Tetragonal PbCuH4 from first principles

This crystal was derived from PbCdF4 (P4/mmm; itself made from CdF2 by substitution) by replacing F by H, then replacing Cd by Cu.

How was it computed?
GPAW relaxed the cell in PBE, with GPAW's PBE PAW data sets, plane waves to 550 eV, Gaussian smearing of 0.1 eV. A copy was also relaxed with the machine-learned potential MACE-MPA-0 and AM05 (VASP).

Computing times, on virtual CPUs of a shared server
Method | k-points | One run
PBE (GPAW) | 10×10×7 | 63 s on 2 CPUs
AM05 (VASP) | 10×10×7 | not given
SCAN (VASP) | 10×10×7 | not given
MACE-MPA-0 | n/a | under 1 s on 1 CPU
One run is the wall time to compute the 6-atom cell from scratch, at fixed geometry with those k-points, plus any analysis of its bands, orbitals and charges, which differs between methods.

The cell's proportions changed by 35% as it relaxed. A machine-learned potential finds that this structure, once disturbed, distorts and gains at least 291 meV per atom. The density of states is a broadened average over interpolated bands, and can be 20% or more from the value at the Fermi level itself.

Where are the atoms?
data_PbCuH4
_symmetry_space_group_name_H-M 'P4/mmm'
_symmetry_Int_Tables_number 123
_cell_length_a 3.153
_cell_length_b 3.153
_cell_length_c 6.094
_cell_angle_alpha 90
_cell_angle_beta 90
_cell_angle_gamma 90
loop_
_atom_site_label
_atom_site_fract_x
_atom_site_fract_y
_atom_site_fract_z
H1 0 0.5 0.1365
Cu1 0 0 0
Pb1 0.5 0.5 0.5

What is known of its stability?
At 0 K, local-orbital PBEsol in the program SIESTA finds it unstable, with imaginary vibration at the zone centre (down to 46i cm⁻¹). In PBE it is unstable against its elements.

What does the calculation predict?
Method | Formation energy (eV/atom) | Volume per atom (Å³) | Density of states at E_F (states/eV per atom)
PBE | 0.526 | 10.10 | 0.22
MACE-MPA-0 | 0.395 | 11.97 | n/a
AM05 | 0.485 | 9.60 | 0.21

It has no band gap in PBE.